ScZrSi4 (F-43m)

ScZrSi4 was modelled from ScZrGa4 (F-43m) by replacing Ga by Si.

The geometry is from r2SCAN (our DFT code, 500 eV cutoff) under symmetry constraints. Values from the hybrid HSE06 (our DFT code) follow a separate relaxation.

Computing times, on virtual CPUs of a shared AMD EPYC server
Method | k-points | One run
r2SCAN (our DFT code) | 9×9×9 | 23 s on 1 CPU
r2SCAN+SOC (our DFT code) | 9×9×9 | 48 s on 1 CPU
r2SCAN-L (VASP) | 9×9×9 | not given
HSE06 (our DFT code) | 7×7×7 | 53 s on 2 CPUs
One run is the wall time to compute the 6-atom cell from scratch, at fixed geometry with those k-points, plus any analysis of its bands, orbitals and charges, which differs between methods.

The plasma energy is the unscreened one, from the bands' slopes on the Fermi surface, which was sampled on a fine grid of its own, and not on the k-mesh. It is not the plasmon's energy, which is shifted by transitions between bands. Among metals that have been measured, Drude fits to optical data mostly come within 10% of such values for simple and noble metals. They are up to about 40% lower for transition metals and their compounds, and lower still for strongly correlated ones. The product ρλ of resistivity and mean free path follows from the Fermi surface alone, which was sampled on a fine grid of its own, and not on the k-mesh. It assumes one mean free path λ for all electrons, and gives neither ρ nor λ by itself. The smaller it is, the less resistivity a thin film's or wire's surfaces add. As a guide to real films it is rough: among metals that have been measured, fits to resistivity against thickness match it for some, and are larger for most, at times tenfold. HSE06 tends to make a metal's bands too wide and its moments too large, so a GGA is often nearer to measurement.

data_ScZrSi4
_symmetry_space_group_name_H-M 'F-43m'
_symmetry_Int_Tables_number 216
_cell_length_a 7.152
_cell_length_b 7.152
_cell_length_c 7.152
_cell_angle_alpha 90
_cell_angle_beta 90
_cell_angle_gamma 90
loop_
_atom_site_label
_atom_site_fract_x
_atom_site_fract_y
_atom_site_fract_z
Sc1 0 0 0
Si1 0.1249 0.1249 0.6249
Zr1 0.25 0.25 0.25

At 0 K, PBEsol in our DFT code finds an imaginary vibration in a supercell of 48 atoms, which may only come from too few k-points, though local-orbital LDA in the program CP2K finds no imaginary vibration at the zone centre.

Formation energy (eV/atom): r2SCAN gives −0.243, HSE06 gives −0.228
Volume per atom (Å³): r2SCAN gives 15.24, HSE06 gives 15.28
Drude plasma energy (mean over directions), in eV: r2SCAN gives 5.43
Resistivity times mean free path, ρλ (mean over directions), in 10⁻¹⁶ Ω m²: r2SCAN gives 9.3

It has no band gap in r2SCAN, and the states at the Fermi level are mainly Zr d, Sc d and Si p. It has none in HSE06 either. PBEsol in our DFT code disagrees on the formation energy, giving −0.378 eV/atom. LDA in the program GPAW disagrees on the formation energy, giving −0.371 eV/atom.